Relaxed structures: MoV3O8

In MoV3O8, every Mo atom was replaced by W or Ir. Each began in the structure of MoV3O8, and the atoms and the lattice relaxed within its symmetry.

IrV3O8 (C2/m), spin-polarized, relaxed in r2SCAN:
{"group": "C2/m", "cell": {"a": 9.109, "b": 5.699, "c": 4.601, "beta": 90.32}, "sites": [["Ir", "2d", 0, 0.5, 0.5], ["O", "4i", 0.148, 0.5, 0.8132], ["O", "4i", 0.1524, 0, 0.801], ["O", "8j", 0.1043, 0.2369, 0.2978], ["V", "2c", 0, 0, 0.5], ["V", "4e", 0.25, 0.25, 0]]}

IrV3O8 (C2/m), spin-polarized, relaxed in PBEsol:
{"group": "C2/m", "cell": {"a": 9.137, "b": 5.588, "c": 4.612, "beta": 90.42}, "sites": [["Ir", "2d", 0, 0.5, 0.5], ["O", "4i", 0.1477, 0.5, 0.8109], ["O", "4i", 0.1506, 0, 0.7982], ["O", "8j", 0.1054, 0.2372, 0.2953], ["V", "2c", 0, 0, 0.5], ["V", "4e", 0.25, 0.25, 0]]}
